Crystal record: Cd2HgS2Te (Imm2)

Cd2HgS2Te was modelled from Cd2ZnS2Te (Imm2; itself made from CdS by substitution) by replacing Zn by Hg.

Method
We optimised the atoms and lattice with plane-wave r2SCAN in our DFT code, keeping the symmetry. For comparison we relaxed it with the hybrid HSE06 (our DFT code).

Computing times, on virtual CPUs of a shared AMD EPYC server
Method | k-points | One run
r2SCAN (our DFT code) | 7×7×7 | 2 min on 1 CPU
SCAN0 (VASP) | 4×4×4 | not given
HSE06 (our DFT code) | 4×4×4 | 70 s on 2 CPUs
One run is the wall time to compute the 6-atom cell from scratch, at fixed geometry with those k-points, plus any analysis of its bands, orbitals and charges, which differs between methods. Semilocal runs correct the energies, forces and stresses of HSE06 (our DFT code) for a coarse k-mesh, and a single run's time leaves them out.

Spin-orbit coupling is left out of the properties listed below, though the crystal holds Hg and Te. The formation energy's elemental references include the S8 molecule. For the thermal conductivity, force constants were fitted to randomly displaced supercells, with k-meshes of their own, for the phonons' Boltzmann equation with three-phonon, four-phonon and isotope scattering. The crystal is perfect, ordered and at its 0 K volume, and conduction and scattering by electrons are left out. With r2SCAN or PBEsol, half of about 90 measured crystals came within a fifth and nine in ten within a factor of 2, not counting the softest and most anharmonic, for which no value is given. Heat that tunnels between modes is added, by Wigner's formula. Where a gap was too narrow for Born charges, long-range dipole forces are left out, which in tests changed a value by up to about 10%. Where vibrations are sensitive to thermal motion, as here, PBEsol has typically come out a sixth too low. A random alloy can conduct several times less than an ordered one, and tens of times less if its masses differ widely. A learned potential lacks long-range dipole forces, and is typically 10 to 25% from DFT. The HSE06 k-mesh is coarse, which can put its gap about 0.05 eV off.

Structure
The crystal is orthorhombic (Imm2). Its primitive cell in POSCAR format:
Cd2HgS2Te
1.0
0 -4.3523 0
-4.3461 0 0
2.173 -2.1762 -9.0597
S Hg Cd Te
2 1 2 1
Direct
0.7428 0.7572 0.5145
0.0924 0.4076 0.8152
0.0132 0.9868 0.9736
0.3186 0.6814 0.3628
0.6668 0.3332 0.6664
0.4162 0.0838 0.1676

Properties
Band gap (eV): r2SCAN gives 0.39, HSE06 gives 0.83
Formation energy (eV/atom): r2SCAN gives −0.545, HSE06 gives −0.548
Volume per atom (Å³): r2SCAN gives 28.56, HSE06 gives 28.61
Mean lattice thermal conductivity at 300 K (W/(m K)): r2SCAN gives 1.01

In r2SCAN the valence edge is mainly Te p and S p; the conduction edge is mainly Cd s and Hg s. SCAN0 typically makes a semiconductor's gap 0.7 eV too wide. The hybrid SCAN0 in the program VASP disagrees on the band gap, giving 1.51 eV. VdW-DF2 in the program VASP disagrees on the volume per atom, giving 32.06 Å³.

Stability
At 0 K, r2SCAN finds no imaginary vibration at the zone centre, though the machine-learned potential PET-OMAD-S finds a vibration that is very soft or unstable.